Crystal record: MoNi3 (I4/mmm)

MoNi3 was modelled from VNi3 (I4/mmm) by replacing V by Mo.

How was it computed?
We optimised the atoms and lattice with plane-wave r2SCAN in our DFT code, keeping the symmetry. For comparison we relaxed it with PBEsol (our DFT code).

Computing times, on virtual CPUs of a shared AMD EPYC server
Method | k-points | One run
r2SCAN (our DFT code) | 15×15×15 | 64 s on 1 CPU
PBEsol (our DFT code) | 15×15×15 | 38 s on 1 CPU
PBEsol+DMFT (w2dynamics) | 20×20×20 | not given
One run is the wall time to compute the 4-atom cell from scratch, at fixed geometry with those k-points, plus any analysis of its bands, orbitals and charges, which differs between methods. DMFT's k-points and times are for primitive cells, which can have fewer atoms, and one run covers its bands and all the iterations of its loop.

The properties listed below are for a state with no moment on Ni. The plasma energy is the unscreened one, from the bands' slopes on the Fermi surface, which was sampled on a fine grid of its own, and not on the k-mesh. It is not the plasmon's energy, which is shifted by transitions between bands. Among metals that have been measured, Drude fits to optical data mostly come within 10% of such values for simple and noble metals. They are up to about 40% lower for transition metals and their compounds, and lower still for strongly correlated ones. The mean over directions is a root mean square, and can be far from the value in any one direction: here the values in the basal plane and along c differ by a factor of up to 2.1. The resistivity is only the part that phonons cause in a perfect, ordered crystal, by the Boltzmann equation with harmonic phonons and no thermal expansion. In tests, half of 74 compounds measured 1.1 to 2 times r2SCAN's value, or 1.2 to 2.1 times PBEsol's, in part from their defects. A quarter measured more, carbides often several times as much, and a few about a third less than was computed. The mean over directions is the inverse of the mean conductivity, and is near a polycrystal's value.

Where are the atoms?
The crystal is tetragonal (I4/mmm). Its primitive cell in extended XYZ format, in Å:
4
Lattice="-1.7717 1.7717 3.6813 1.7717 -1.7717 3.6813 1.7717 1.7717 -3.6813" pbc="T T T"
Mo 0 0 0
Ni 0 0 3.681
Ni 0 1.772 1.841
Ni 1.772 0 1.841

What does the calculation predict?
Method | Formation energy (eV/atom) | Volume per atom (Å³) | Resistivity from phonons at 300 K (mean over directions), in μΩ cm | Drude plasma energy (mean over directions), in eV
r2SCAN | −0.026 | 11.56 | 19.6 | 4.55
PBEsol | −0.096 | 11.44 | 18.7 | 4.49

It has no band gap in r2SCAN, and the states at the Fermi level are mainly Ni d and Mo d. VdW-DF2 in the program VASP disagrees on the volume per atom, giving 12.78 Å³. Dynamical mean-field theory (PBEsol+DMFT in w2dynamics; U = 3.2 eV and J = 0.53 eV on Mo d; U = 8.5 eV and J = 0.93 eV on Ni d) describes the paramagnet at 600 K. Such results depend on U and J. The paramagnet is a Fermi liquid. It has a mass enhancement of 1.3 and no large unscreened d moment.

What has been measured?
A sample of this composition has been made, with a cell that fits Fm-3m (quoted by Müller et al., 2026).

What is known of its stability?
At 0 K, r2SCAN finds no imaginary vibration in a supercell of 500 atoms.